Relaxed structures: SnSO4

Sheets with different numbers of (100) layers were taken from layered SnSO4, stacked as in the bulk. Each sheet stands free in vacuum, and its atoms and in-plane lattice relaxed.

SnSO4 (Pnma), relaxed in rev-vdW-DF2 (VASP):
{"group": "Pnma", "cell": {"a": 8.575, "b": 5.437, "c": 7.047}, "sites": [["O", "4c", 0.0849, 0.75, 0.411], ["O", "4c", 0.2007, 0.25, 0.5321], ["O", "8d", 0.0904, 0.0251, 0.7973], ["S", "4c", 0.0711, 0.25, 0.675], ["Sn", "4c", 0.2172, 0.25, 0.1987]]}

A sheet of SnSO4 (Pnma), 1 layer, relaxed in rev-vdW-DF2 (VASP):
12
Lattice="7.6146 0 0 0 5.4014 0 0 0 18.7434" pbc="T T F"
O 4.214 1.35 6.878
S 5.047 1.35 8.052
O 5.942 0.143 8.152
O 5.942 2.558 8.152
Sn 2.004 1.35 8.981
O 4.182 1.35 9.324
O 0.375 4.051 9.419
Sn 5.811 4.051 9.762
O 2.135 2.843 10.592
O 2.135 5.259 10.592
S 1.24 4.051 10.691
O 0.406 4.051 11.866

A sheet of SnSO4 (Pnma), 2 layers, relaxed in rev-vdW-DF2 (VASP):
24
Lattice="7.1889 0 0 0 5.4367 0 0 0 23.031" pbc="T T F"
O 3.861 1.359 6.723
S 4.719 1.359 7.878
O 5.608 0.146 7.976
O 5.608 2.572 7.976
Sn 1.654 1.359 9.056
O 3.87 1.359 9.17
Sn 5.197 4.078 9.572
O 0.257 4.078 9.675
O 2.096 2.863 10.672
O 2.096 5.292 10.672
S 1.221 4.078 10.835
O 6.612 1.359 10.888
O 0.577 4.078 12.143
S 5.968 1.359 12.196
O 5.093 0.145 12.359
O 5.093 2.574 12.359
O 6.932 1.359 13.356
Sn 1.992 1.359 13.459
O 3.319 4.078 13.861
Sn 5.535 4.078 13.975
O 1.581 2.865 15.055
O 1.581 5.29 15.055
S 2.47 4.078 15.153
O 3.328 4.078 16.308
